Relaxed structures: RhCo

One point defect at a time was put into strained RhCo: Co vacancy; Rh-on-Co antisite; Rh vacancy. The perfect cell has 36 atoms. Its lattice was held, and the atoms relaxed.

RhCo (P-6m2), under +2% of biaxial strain in the (0001) plane, spin-polarized, relaxed in PBEsol:
{"group": "P-6m2", "cell": {"a": 2.672, "c": 4.087}, "sites": [["Co", "1a", 0, 0, 0], ["Rh", "1f", "2/3", "1/3", 0.5]]}

A neutral Co vacancy in RhCo (P-6m2), under +2% of biaxial strain in the (0001) plane, 36-atom cell, spin-polarized, relaxed in PBEsol:
{"group": "P-6m2", "cell": {"a": 8.015, "c": 8.173}, "sites": [["Co", "1b", 0, 0, 0.5], ["Co", "1c", "1/3", "2/3", 0], ["Co", "1d", "1/3", "2/3", 0.5], ["Co", "1e", "2/3", "1/3", 0], ["Co", "1f", "2/3", "1/3", 0.5], ["Co", "6l", 0.003, 0.3424, 0], ["Co", "6m", 0.0032, 0.3292, 0.5], ["Rh", "6n", 0.1092, 0.2184, 0.2445], ["Rh", "6n", 0.1116, 0.5558, 0.2528], ["Rh", "6n", 0.4432, 0.2216, 0.2498]]}

A neutral Rh-on-Co antisite in RhCo (P-6m2), under +2% of biaxial strain in the (0001) plane, 36-atom cell, spin-polarized, relaxed in PBEsol:
{"group": "P-6m2", "cell": {"a": 8.015, "c": 8.173}, "sites": [["Co", "1b", 0, 0, 0.5], ["Co", "1c", "1/3", "2/3", 0], ["Co", "1d", "1/3", "2/3", 0.5], ["Co", "1e", "2/3", "1/3", 0], ["Co", "1f", "2/3", "1/3", 0.5], ["Co", "6l", 0.0007, 0.3369, 0], ["Co", "6m", 0.334, 0.0006, 0.5], ["Rh", "1a", 0, 0, 0], ["Rh", "6n", 0.1108, 0.5554, 0.2508], ["Rh", "6n", 0.1125, 0.225, 0.253], ["Rh", "6n", 0.4447, 0.2224, 0.25]]}

A neutral Rh vacancy in RhCo (P-6m2), under +2% of biaxial strain in the (0001) plane, 36-atom cell, spin-polarized, relaxed in PBEsol:
{"group": "P-6m2", "cell": {"a": 8.015, "c": 8.173}, "sites": [["Co", "6n", 0.2142, 0.1071, 0.2458], ["Co", "6n", 0.2218, 0.4436, 0.2498], ["Co", "6n", 0.5556, 0.1111, 0.2502], ["Rh", "1b", 0, 0, 0.5], ["Rh", "1c", "1/3", "2/3", 0], ["Rh", "1d", "1/3", "2/3", 0.5], ["Rh", "1e", "2/3", "1/3", 0], ["Rh", "1f", "2/3", "1/3", 0.5], ["Rh", "6l", 0.3311, 0.0003, 0], ["Rh", "6m", 0.3326, 0.0009, 0.5]]}
